Relaxed structures: IrNi2AgO6

In IrNi2AgO6, one O atom in 24 (4-fold site) was replaced by F or Se. All runs used one cell of 40 atoms, in which the atoms and the lattice relaxed.

IrNi2AgO6 (R3), spin-polarized, relaxed in PBEsol:
{"group": "R3", "cell": {"a": 5.076, "c": 13.885}, "sites": [["Ag", "3a", 0, 0, 0.0046], ["Ir", "3a", 0, 0, 0.4844], ["Ni", "3a", 0, 0, 0.2811], ["Ni", "3a", 0, 0, 0.8013], ["O", "9b", 0.0061, 0.3231, 0.8833], ["O", "9b", 0.0119, 0.6115, 0.063]]}

F substituting for O (4-fold site) in IrNi2AgO6 (R3), 1 in 24, spin-polarized, relaxed in r2SCAN (doubtful):
40
Lattice="-0.0633 -6.1264 -4.7912 -5.1191 2.9073 -4.6668 5.0455 2.9392 -4.566" pbc="T T T"
O -0.965 -1.796 -10.974
O 1.576 -0.25 -10.991
O -1 1.337 -10.88
Ni -0.147 -0.214 -10.085
Ag -2.61 1.344 -9.274
O -2.054 -3.303 -8.565
O 3.066 -3.255 -8.471
F 0.903 -1.411 -8.479
O -4.261 -1.328 -8.511
O -1.475 -0.392 -8.509
O 0.519 1.21 -8.474
O 3.566 -0.313 -8.441
O -1.72 3.216 -8.422
O 1.019 4.2 -8.402
Ni -2.598 -1.694 -7.569
Ni -0.053 2.854 -7.501
Ni 2.559 -1.672 -7.427
Ir -0.085 -0.104 -7.188
O -0.934 -4.697 -6.379
O 1.641 -3.161 -6.354
O -0.951 1.362 -6.381
O -0.979 -1.642 -6.302
O -3.45 -0.171 -6.316
O 1.598 -0.149 -6.281
O 4.171 1.397 -6.276
O -3.522 2.879 -6.255
O 1.561 2.875 -6.217
Ni -0.049 -3.153 -5.382
Ni -2.609 1.354 -5.328
Ni 2.495 1.382 -5.282
Ag -0.065 -6.09 -4.781
Ag -2.582 -1.595 -4.731
Ag -0.087 2.881 -4.671
O 0.555 -1.662 -3.825
O -1.68 0.27 -3.805
O 1.056 1.297 -3.782
Ni -0.022 -0.051 -2.843
Ir -0.022 -3.033 -2.58
Ir -2.572 1.447 -2.527
Ir 2.513 1.471 -2.465
